Monoclinic Cr4Sn2O9F2 from first principles

The starting structure is that of Pb2Ti4O9F2 (C2/m), with Ti replaced by Cr, and Pb replaced by Sn.

Method
VASP relaxed the atoms and the lattice in PBE+U, with PBE PAW potentials (O, F, Cr_pv, Sn_d), a 520 eV cutoff, Gaussian smearing of 0.05 eV, U = 3.7 eV on Cr d and 6×6×6 k-points along the computed cell's own vectors. r2SCAN was run once at that geometry, with no U, from the same starting spins. Its potential for Cr has the 3p shell in the core. The spins are collinear and spin–orbit coupling is left out, so no moment has an orbital part. An atom's moment is the part within a sphere round it, so the atoms' moments needn't add up to the cell's. In a test, such moments on V to Ni lay typically 0.2 to 0.4 μB from measured ordered moments. In a test, a search of spin orders like the one below ended with antiparallel spins for three in four known antiferromagnets, and with parallel ones for seven in eight ferromagnets.

Computing times, on virtual CPUs of a shared Intel Xeon server
Method | k-points | Work | Runs | Total CPU time
PBE+U (VASP) | 6×6×6 | 1 cell of 17 atoms, relaxed | 10 | 20 h
r2SCAN (VASP) | 6×6×6 | 1 cell of 17 atoms, fixed geometry | 1 | 2.8 h
A total includes any relaxation, mostly from another method's geometry, and further runs for band edges, spin states, other properties or references, whose cells and meshes can differ.

A machine-learned potential finds that the relaxed structure, once disturbed, distorts and gains about 68 meV per atom or more. In a metal, r2SCAN tends to overstate moments. The PBE+U formation energy is against the pure elements, each relaxed by the same method but with no U on Cr. It includes the fitted corrections of Wang et al. (2021) that the Materials Project uses: −0.687 eV for each O, −0.462 eV for each F and −1.999 eV for each Cr. In a test on known compounds, such values lay typically 0.05 eV per atom from measured enthalpies, and over 0.18 in one case of ten. It doesn't show whether the crystal is stable against other compounds.

Structure
The crystal is monoclinic (C2/m). Its 17-atom cell in JSON:
{"lattice_angstrom": [[0.0, -3.7885, 0.0], [-7.3549, 1.8942, 0.0517], [-0.2241, 1.8942, -7.4505]], "species": ["O", "O", "O", "O", "O", "O", "O", "O", "O", "F", "F", "Cr", "Cr", "Cr", "Cr", "Sn", "Sn"], "fractional": [[0.1922, 0.146, 0.2383], [0.8078, 0.854, 0.7617], [0.8472, 0.2685, 0.426], [0.1528, 0.7315, 0.574], [0.5, 0.0, 0.0], [0.433, 0.5376, 0.3284], [0.567, 0.4624, 0.6716], [0.6193, 0.8908, 0.3478], [0.3807, 0.1092, 0.6522], [0.7168, 0.3699, 0.0637], [0.2832, 0.6301, 0.9363], [0.6606, 0.0944, 0.2268], [0.3394, 0.9056, 0.7732], [0.6236, 0.7015, 0.5457], [0.3764, 0.2985, 0.4543], [0.0865, 0.355, 0.8179], [0.9135, 0.645, 0.1821]]}

Spin moments in μB, in the same order of atoms:
PBE+U: −0.14 −0.14 −0.13 −0.13 −0.27 −0.11 −0.11 −0.27 −0.27 −0.03 −0.03 2.14 2.14 2.75 2.75 −0.09 −0.09
r2SCAN: −0.07 −0.07 −0.08 −0.08 −0.23 −0.07 −0.07 −0.19 −0.19 −0.02 −0.02 1.95 1.95 2.58 2.58 −0.06 −0.06

Results
Net spin moment of the 17-atom cell: PBE+U gives 8.00 μB, r2SCAN gives 8.00 μB
Formation energy: PBE+U gives −1.987 eV/atom
Volume: PBE+U gives 12.21 Å³ per atom

In PBE+U the state given has parallel spins, and no gap or one of under 0.1 eV. Its spins started with sizes of 4 μB on Cr. The crystal was first relaxed from a start with parallel spins, and two other patterns of signs were then tried at that geometry. The first state is the one given. The nearest other had antiparallel spins that cancel, and lay 86 meV per atom of Cr above it. An order that wasn't tried may lie lower. The relaxation kept the symmetry of the atoms and their starting spins. Any distortions of under 0.02 Å were then averaged out.